Relaxed structures from a DFT study of SiGe (F-43m) with Ga on 0.926% of the Si sites (2.2×10²⁰ cm⁻³); ordered alloy, periodic array of neutral dopants, at the undoped r2SCAN lattice

They can include metastable forms, forms that only their symmetry keeps from distorting, and reference structures, such as a clean host or a free molecule. Many lattices were held, and may come from another functional.

A doped cell (1 Ga, 108 Ge and 107 Si atoms), relaxed in r2SCAN on the undoped crystal's lattice:
216
Lattice="16.6404 0 0 0 16.6404 0 0 0 16.6404" pbc="T T T"
Ge 5.547 0 0
Ge 16.639 0.002 0.002
Ge 2.772 2.773 0
Ge 13.865 2.775 0.01
Ge 5.548 5.547 0
Ge 11.095 5.545 0.01
Ge 2.773 8.32 0
Ge 8.322 8.318 0.002
Ge 0 11.094 0
Ge 5.547 11.093 0
Ge 11.094 11.093 0
Ge 2.773 13.868 0
Ge 8.321 13.867 0
Ge 13.867 13.868 0
Si 1.383 1.39 1.39
Si 6.935 1.387 1.387
Si 12.462 1.384 1.384
Si 9.704 4.142 1.384
Si 4.16 4.16 1.387
Si 15.256 4.179 1.384
Si 1.385 6.934 1.387
Si 6.937 6.93 1.39
Si 12.499 6.936 1.384
Si 4.16 9.706 1.387
Si 9.711 9.703 1.39
Si 15.254 9.706 1.387
Si 1.386 12.48 1.387
Si 6.934 12.48 1.387
Si 12.48 12.48 1.387
Si 4.16 15.254 1.387
Si 9.707 15.255 1.387
Si 15.25 15.257 1.39
Ge 2.772 0 2.773
Ge 13.865 0.01 2.775
Ge 5.548 2.774 2.774
Ge 11.085 2.765 2.765
Ge 16.63 2.775 2.775
Ge 2.772 5.546 2.774
Ge 8.33 5.545 2.775
Ge 13.876 5.555 2.765
Ge 0.007 8.327 2.777
Ge 5.548 8.32 2.773
Ge 11.095 8.31 2.775
Ge 2.776 11.096 2.773
Ge 8.321 11.093 2.773
Ge 13.866 11.092 2.774
Ge 0 13.868 2.773
Ge 5.544 13.864 2.773
Ge 11.094 13.868 2.774
Ge 8.313 16.633 2.777
Si 9.704 1.384 4.142
Si 15.256 6.936 4.142
Si 4.16 1.387 4.16
Si 15.256 1.384 4.179
Si 1.382 4.16 4.16
Si 6.938 4.16 4.16
Ga 12.48 4.16 4.16
Si 4.16 6.933 4.16
Si 9.704 6.936 4.179
Si 1.392 9.712 4.159
Si 6.928 9.712 4.161
Si 12.48 9.702 4.16
Si 4.16 12.48 4.16
Si 9.707 12.48 4.16
Si 15.253 12.48 4.16
Si 1.392 15.248 4.161
Si 6.928 15.248 4.159
Si 12.48 15.259 4.16
Ge 5.548 0 5.547
Ge 11.095 0.01 5.545
Ge 2.772 2.774 5.546
Ge 8.33 2.775 5.545
Ge 5.548 5.546 5.546
Ge 16.63 5.545 5.545
Ge 2.772 8.32 5.547
Ge 8.313 8.327 5.543
Ge 13.865 8.31 5.545
Ge 0 11.093 5.547
Ge 5.544 11.096 5.547
Ge 11.094 11.092 5.546
Ge 2.776 13.864 5.547
Ge 8.321 13.868 5.547
Ge 13.866 13.868 5.546
Ge 0.007 16.633 5.543
Ge 13.876 2.765 5.555
Ge 11.085 5.555 5.555
Si 1.385 1.387 6.934
Si 6.937 1.39 6.93
Si 12.499 1.384 6.936
Si 15.256 4.142 6.936
Si 4.16 4.16 6.933
Si 9.704 4.179 6.936
Si 1.383 6.93 6.93
Si 6.935 6.934 6.934
Si 12.462 6.936 6.936
Si 4.16 9.706 6.933
Si 9.707 9.706 6.934
Si 15.25 9.703 6.93
Si 1.386 12.48 6.933
Si 6.934 12.48 6.933
Si 12.48 12.48 6.933
Si 4.16 15.254 6.933
Si 9.711 15.257 6.93
Si 15.254 15.255 6.934
Ge 2.773 0 8.32
Ge 8.322 0.002 8.318
Ge 0.007 2.777 8.327
Ge 5.548 2.773 8.32
Ge 11.095 2.775 8.31
Ge 2.772 5.547 8.32
Ge 8.313 5.543 8.327
Ge 13.865 5.545 8.31
Ge 5.547 8.32 8.32
Ge 11.097 8.327 8.327
Ge 16.639 8.318 8.318
Ge 2.773 11.093 8.32
Ge 8.321 11.094 8.32
Ge 13.867 11.093 8.32
Ge 0 13.867 8.32
Ge 5.547 13.868 8.32
Ge 11.094 13.868 8.32
Ge 13.864 16.633 8.327
Si 4.16 1.387 9.706
Si 9.711 1.39 9.703
Si 15.254 1.387 9.706
Si 1.392 4.159 9.712
Si 6.928 4.161 9.712
Si 12.48 4.16 9.702
Si 4.16 6.933 9.706
Si 9.707 6.934 9.706
Si 15.25 6.93 9.703
Si 1.385 9.706 9.706
Si 6.934 9.707 9.707
Si 12.479 9.712 9.712
Si 4.16 12.48 9.706
Si 9.707 12.48 9.706
Si 15.254 12.48 9.706
Si 12.481 15.248 9.712
Si 1.386 15.254 9.707
Si 6.935 15.255 9.706
Ge 0 0 11.094
Ge 5.547 0 11.093
Ge 11.094 0 11.093
Ge 2.776 2.773 11.096
Ge 8.321 2.773 11.093
Ge 13.866 2.774 11.092
Ge 0 5.547 11.093
Ge 5.544 5.547 11.096
Ge 11.094 5.546 11.092
Ge 2.773 8.32 11.093
Ge 8.321 8.32 11.094
Ge 13.867 8.32 11.093
Ge 0 11.093 11.093
Ge 5.547 11.094 11.094
Ge 11.093 11.096 11.096
Ge 2.773 13.867 11.094
Ge 8.321 13.868 11.093
Ge 13.867 13.864 11.096
Si 1.386 1.387 12.48
Si 6.934 1.387 12.48
Si 12.48 1.387 12.48
Si 4.16 4.16 12.48
Si 9.707 4.16 12.48
Si 15.253 4.16 12.48
Si 1.386 6.933 12.48
Si 6.934 6.933 12.48
Si 12.48 6.933 12.48
Si 4.16 9.706 12.48
Si 9.707 9.706 12.48
Si 15.254 9.706 12.48
Si 1.386 12.48 12.48
Si 6.934 12.48 12.48
Si 12.48 12.48 12.48
Si 4.16 15.254 12.48
Si 9.707 15.254 12.48
Si 15.254 15.254 12.48
Ge 2.773 0 13.868
Ge 8.321 0 13.867
Ge 13.867 0 13.868
Ge 0 2.773 13.868
Ge 5.544 2.773 13.864
Ge 11.094 2.774 13.868
Ge 2.776 5.547 13.864
Ge 8.321 5.547 13.868
Ge 13.866 5.546 13.868
Ge 0 8.32 13.867
Ge 5.547 8.32 13.868
Ge 11.094 8.32 13.868
Ge 2.773 11.094 13.867
Ge 8.321 11.093 13.868
Ge 13.867 11.096 13.864
Ge 0 13.868 13.868
Ge 5.547 13.867 13.867
Ge 11.093 13.864 13.864
Si 1.392 4.161 15.248
Si 6.928 4.159 15.248
Si 12.481 9.712 15.248
Si 12.479 15.248 15.248
Si 4.16 1.387 15.254
Si 9.707 1.387 15.255
Si 15.25 1.39 15.257
Si 12.48 4.16 15.259
Si 4.16 6.933 15.254
Si 9.711 6.93 15.257
Si 15.254 6.934 15.255
Si 1.386 9.707 15.254
Si 6.935 9.706 15.255
Si 4.16 12.48 15.254
Si 9.707 12.48 15.254
Si 15.254 12.48 15.254
Si 1.385 15.255 15.255
Si 6.934 15.254 15.254
Ge 8.313 2.777 16.633
Ge 0.007 5.543 16.633
Ge 13.864 8.327 16.633
Ge 11.097 16.633 16.633
